Relaxed structures: InGaMgO4

One point defect at a time was put into InGaMgO4: Mg vacancy; In-on-Ga antisite. The perfect cell has 28 atoms. Its lattice was held, and the atoms relaxed.

A neutral Mg vacancy in InGaMgO4 (R3m), 28-atom cell, spin-polarized, relaxed in r2SCAN:
{"group": "R3m", "cell": {"a": 6.674, "c": 25.276}, "sites": [["Ga", "3a", 0, 0, 0.2139], ["Ga", "9b", 0.1675, 0.3349, 0.5462], ["In", "3a", 0, 0, 0.9966], ["In", "9b", 0.1675, 0.3349, 0.332], ["Mg", "9b", 0.0113, 0.5057, 0.7819], ["O", "3a", 0, 0, 0.1359], ["O", "3a", 0, 0, 0.2899], ["O", "3a", 0, 0, 0.7033], ["O", "3a", 0, 0, 0.8751], ["O", "9b", 0.0023, 0.5011, 0.8774], ["O", "9b", 0.0029, 0.5014, 0.7049], ["O", "9b", 0.031, 0.5155, 0.1364], ["O", "9b", 0.1678, 0.3356, 0.6214]]}

A neutral In-on-Ga antisite in InGaMgO4 (R3m), 28-atom cell, relaxed in r2SCAN:
{"group": "R3m", "cell": {"a": 6.674, "c": 25.276}, "sites": [["Ga", "9b", 0.1669, 0.3338, 0.0457], ["In", "3a", 0, 0, 0.4988], ["In", "3a", 0, 0, 0.7129], ["In", "9b", 0.1678, 0.3355, 0.8329], ["Mg", "3a", 0, 0, 0.2843], ["Mg", "9b", 0.1684, 0.3369, 0.6169], ["O", "3a", 0, 0, 0.206], ["O", "3a", 0, 0, 0.3762], ["O", "3a", 0, 0, 0.63], ["O", "3a", 0, 0, 0.7937], ["O", "9b", 0.0004, 0.5002, 0.2058], ["O", "9b", 0.1673, 0.3347, 0.1222], ["O", "9b", 0.1682, 0.3364, 0.9676], ["O", "9b", 0.1775, 0.355, 0.7083]]}

A neutral In-on-Ga antisite in InGaMgO4 (R3m), 28-atom cell, relaxed in PBEsol:
{"group": "R3m", "cell": {"a": 6.688, "c": 25.298}, "sites": [["Ga", "9b", 0.167, 0.3339, 0.0458], ["In", "3a", 0, 0, 0.4988], ["In", "3a", 0, 0, 0.7129], ["In", "9b", 0.1678, 0.3355, 0.8329], ["Mg", "3a", 0, 0, 0.2844], ["Mg", "9b", 0.1684, 0.3368, 0.617], ["O", "3a", 0, 0, 0.2059], ["O", "3a", 0, 0, 0.3761], ["O", "3a", 0, 0, 0.63], ["O", "3a", 0, 0, 0.7938], ["O", "9b", 0.0005, 0.5002, 0.2056], ["O", "9b", 0.1673, 0.3346, 0.1223], ["O", "9b", 0.1682, 0.3363, 0.9676], ["O", "9b", 0.1773, 0.3545, 0.7082]]}
